Relaxed structures: ZnSiAs2

A uniaxial stress strained ZnSiAs2 along [001]. Positive strain is tensile. The atoms and the rest of the lattice relaxed, so that the only stress is the imposed one.

ZnSiAs2 (I-42d), +1.2% uniaxial strain along [001], relaxed in HSE06 (VASP):
{"group": "I-42d", "cell": {"a": 5.602, "c": 11.053}, "sites": [["As", "8d", 0.2347, 0.75, 0.625], ["Si", "4b", 0, 0, 0.5], ["Zn", "4a", 0, 0, 0]]}

ZnSiAs2 (I-42d), +1.2% uniaxial strain along [001], relaxed in PBEsol (VASP):
{"group": "I-42d", "cell": {"a": 5.572, "c": 11.062}, "sites": [["As", "8d", 0.2399, 0.75, 0.625], ["Si", "4b", 0, 0, 0.5], ["Zn", "4a", 0, 0, 0]]}

ZnSiAs2 (I-42d), +1.2% uniaxial strain along [001], relaxed in r2SCAN (VASP):
{"group": "I-42d", "cell": {"a": 5.586, "c": 11.057}, "sites": [["As", "8d", 0.2375, 0.75, 0.625], ["Si", "4b", 0, 0, 0.5], ["Zn", "4a", 0, 0, 0]]}

ZnSiAs2 (I-42d), +2.4% uniaxial strain along [001], relaxed in HSE06 (VASP):
{"group": "I-42d", "cell": {"a": 5.582, "c": 11.184}, "sites": [["As", "8d", 0.235, 0.75, 0.625], ["Si", "4b", 0, 0, 0.5], ["Zn", "4a", 0, 0, 0]]}

ZnSiAs2 (I-42d), +2.4% uniaxial strain along [001], relaxed in PBEsol (VASP):
{"group": "I-42d", "cell": {"a": 5.551, "c": 11.193}, "sites": [["As", "8d", 0.2402, 0.75, 0.625], ["Si", "4b", 0, 0, 0.5], ["Zn", "4a", 0, 0, 0]]}

ZnSiAs2 (I-42d), +2.4% uniaxial strain along [001], relaxed in r2SCAN (VASP):
{"group": "I-42d", "cell": {"a": 5.566, "c": 11.188}, "sites": [["As", "8d", 0.2378, 0.75, 0.625], ["Si", "4b", 0, 0, 0.5], ["Zn", "4a", 0, 0, 0]]}

ZnSiAs2 (I-42d), +3.6% uniaxial strain along [001], relaxed in HSE06 (VASP):
{"group": "I-42d", "cell": {"a": 5.563, "c": 11.315}, "sites": [["As", "8d", 0.2352, 0.75, 0.625], ["Si", "4b", 0, 0, 0.5], ["Zn", "4a", 0, 0, 0]]}

ZnSiAs2 (I-42d), +3.6% uniaxial strain along [001], relaxed in PBEsol (VASP):
{"group": "I-42d", "cell": {"a": 5.532, "c": 11.325}, "sites": [["As", "8d", 0.2404, 0.75, 0.625], ["Si", "4b", 0, 0, 0.5], ["Zn", "4a", 0, 0, 0]]}

ZnSiAs2 (I-42d), +3.6% uniaxial strain along [001], relaxed in r2SCAN (VASP):
{"group": "I-42d", "cell": {"a": 5.547, "c": 11.319}, "sites": [["As", "8d", 0.2381, 0.75, 0.625], ["Si", "4b", 0, 0, 0.5], ["Zn", "4a", 0, 0, 0]]}

ZnSiAs2 (I-42d), +3.6% uniaxial strain along [001], other dimensions held, relaxed in HSE06 (VASP):
{"group": "I-42d", "cell": {"a": 5.624, "c": 11.315}, "sites": [["As", "8d", 0.2344, 0.75, 0.625], ["Si", "4b", 0, 0, 0.5], ["Zn", "4a", 0, 0, 0]]}

ZnSiAs2 (I-42d), +3.6% uniaxial strain along [001], other dimensions held, relaxed in PBEsol (VASP):
{"group": "I-42d", "cell": {"a": 5.594, "c": 11.325}, "sites": [["As", "8d", 0.2397, 0.75, 0.625], ["Si", "4b", 0, 0, 0.5], ["Zn", "4a", 0, 0, 0]]}

ZnSiAs2 (I-42d), +3.6% uniaxial strain along [001], other dimensions held, relaxed in r2SCAN (VASP):
{"group": "I-42d", "cell": {"a": 5.607, "c": 11.319}, "sites": [["As", "8d", 0.2373, 0.75, 0.625], ["Si", "4b", 0, 0, 0.5], ["Zn", "4a", 0, 0, 0]]}
